Relaxed structures: La2YAl3O9

In La2YAl3O9, every Y atom was replaced by Sc, Lu or Bi. Each began in the structure of La2YAl3O9, and the atoms and the lattice relaxed within its symmetry.

La2LuAl3O9 (Cmmm), unstable to distortion according to a learned potential, relaxed in PBE (Quantum ESPRESSO):
{"group": "Cmmm", "cell": {"a": 5.328, "b": 15.949, "c": 3.762}, "sites": [["Al", "2a", 0, 0, 0], ["Al", "4i", 0, 0.3354, 0], ["La", "4j", 0, 0.1645, 0.5], ["Lu", "2c", 0, 0.5, 0.5], ["O", "2d", 0, 0, 0.5], ["O", "4e", 0.25, 0.25, 0], ["O", "4j", 0, 0.3391, 0.5], ["O", "8p", 0.2454, 0.4193, 0]]}

La2ScAl3O9 (Cmmm), held on the lattice of La2YAl3O9, relaxed in PBE (Quantum ESPRESSO):
{"group": "Cmmm", "cell": {"a": 5.341, "b": 16.008, "c": 3.774}, "sites": [["Al", "2a", 0, 0, 0], ["Al", "4i", 0, 0.3362, 0], ["La", "4j", 0, 0.1635, 0.5], ["O", "2d", 0, 0, 0.5], ["O", "4e", 0.25, 0.25, 0], ["O", "4j", 0, 0.3411, 0.5], ["O", "8p", 0.2457, 0.4196, 0], ["Sc", "2c", 0, 0.5, 0.5]]}
